Crystal record: RuAs4 (C2221)

RuAs4 was modelled from FeP4 (C2221) by replacing Fe by Ru, then replacing P by As.

HSE06: hybrid DFT (our DFT code), gave the structure
r2SCAN: meta-GGA DFT (our DFT code), relaxed for itself
HSE12s+SOC: hybrid DFT (our DFT code), relaxed for itself
SevenNet-l3i5: machine-learned potential, relaxed for itself

Computing times, on virtual CPUs of a shared AMD EPYC server
Method | k-points | One run
HSE06 (our DFT code) | 5×5×4 | 1.9 min on 4 CPUs
r2SCAN (our DFT code) | 5×5×4 | 87 s on 1 CPU
r2SCAN+D3(BJ) (our DFT code) | 5×5×4 | 46 s on 1 CPU
TASK (GPAW) | 5×5×4 | not given
HSE12s+SOC (our DFT code) | 3×3×3 | 3.4 min on 8 CPUs
SevenNet-l3i5 | n/a | under 1 s on 1 CPU
One run is the wall time to compute the 10-atom cell from scratch, at fixed geometry with those k-points, plus any analysis of its bands, orbitals and charges, which differs between methods. Semilocal runs correct the energies, forces and stresses of HSE12s+SOC (our DFT code) for a coarse k-mesh, and a single run's time leaves them out.

HSE12s is a refit of the screened hybrid HSE06, with more exact exchange of half the range.

{"space_group": "C2221 (No. 20)", "abc_angstrom": [5.5, 11.234, 6.026], "angles": [90, 90, 90], "sites": [["As", "8c", 0.1793, 0.1849, 0.1317], ["As", "8c", 0.2123, 0.4834, 0.2003], ["Ru", "4b", 0, 0.1751, 0.75]]}

Property | Method and value
Band gap (eV) | HSE06 gives 1.04, r2SCAN gives 0.44, HSE12s+SOC gives 1.15
Formation energy (eV/atom) | HSE06 gives −0.346, r2SCAN gives −0.250, SevenNet-l3i5 gives −0.256
Volume per atom (Å³) | HSE06 gives 18.62, r2SCAN gives 18.93, HSE12s+SOC gives 18.54, SevenNet-l3i5 gives 19.38
Bulk modulus (GPa) | SevenNet-l3i5 gives 116
Harmonic-mean electron mass (m_e) | r2SCAN gives 0.407, HSE12s+SOC gives 0.390
Harmonic-mean hole mass (m_e) | r2SCAN gives 0.49, HSE12s+SOC gives 0.51
Shear modulus (GPa) | SevenNet-l3i5 gives 34
Debye temperature from elasticity (K) | SevenNet-l3i5 gives 277
Highest TO phonon at Γ (cm⁻¹) | SevenNet-l3i5 gives 269

In HSE06 the gap is indirect. LDA in our DFT code disagrees on the shear modulus, giving 78 GPa. Local-orbital optB88-vdW in the program CP2K disagrees on the band gap, giving 0.07 eV.

At 0 K, PBEsol in our DFT code finds no imaginary vibration at the zone centre.